Computed properties of MnCo8 (I4/mmm)

The starting structure is a calculated one from the Alexandria database (agm002289783).

How was it computed?
r2SCAN: meta-GGA DFT (VASP), gave the structure
PBEsol: plane-wave DFT (Quantum ESPRESSO), relaxed for itself
SevenNet-l3i5: machine-learned potential, relaxed for itself
vdW-DF2: plane-wave DFT (VASP), at the r2SCAN geometry

Computing times, on virtual CPUs of a shared Intel Xeon server
Method | k-points | One run
r2SCAN (VASP) | 9×9×9 | not given
r2SCAN (GPAW) | 9×9×9 | 13 min on 8 CPUs
PBEsol (Quantum ESPRESSO) | 9×9×9 | not given
vdW-DF2 (VASP) | 9×9×9 | not given
SevenNet-l3i5 | n/a | under 1 s on 1 CPU
PBEsol+DMFT (w2dynamics) | 10×10×10 | not given
One run is the wall time to compute the 9-atom cell from scratch, at fixed geometry with those k-points, plus any analysis of its bands, orbitals and charges, which differs between methods. DMFT's k-points and times are for primitive cells, which can have fewer atoms, and one run covers its bands and all the iterations of its loop.

r2SCAN tends to overstate a metal's moments. The formation energy's elemental references include antiferromagnetic fcc Mn. vdW-DF2 is the second nonlocal van der Waals functional, made for molecules. The density of states is a broadened average over interpolated bands, and can be 20% or more from the value at the Fermi level itself. The spins were started parallel, and another order may lie lower.

Where are the atoms?
Tetragonal, I4/mmm (No. 139), with a = 7.522 Å, c = 3.544 Å
Mn 2a (0, 0, 0)
Co 8h (0.327, 0.327, 0), 8i (0, 0.340, 0)

What does the calculation predict?
Property | r2SCAN | PBEsol | SevenNet-l3i5 | vdW-DF2
Formation energy (eV/atom) | −0.039 | 0.060 | 0.030 | n/a
Spin moment per atom (μB) | 1.99 | 1.79 | n/a | 1.70
Volume per atom (Å³) | 11.14 | 10.67 | 10.88 | n/a
Bulk modulus (GPa) | n/a | n/a | 78 | n/a
Density of states at E_F (states/eV per atom) | 0.58 | 1.07 | n/a | 1.27

It has no band gap in r2SCAN, and the states at the Fermi level are mainly Co d. Dynamical mean-field theory (PBEsol+DMFT in w2dynamics; U = 7.3 eV and J = 0.88 eV on Co d; U = 6 eV and J = 0.76 eV on Mn d) describes the paramagnet at 600 K. Such results depend on U and J. The paramagnet is a metal whose carriers scatter off the localised d electrons of Mn, so no mass enhancement is given. It has unscreened d moments of up to 3.1 μB.

What is known of its stability?
At 0 K, SevenNet-l3i5 finds no imaginary vibration in a supercell of 72 atoms.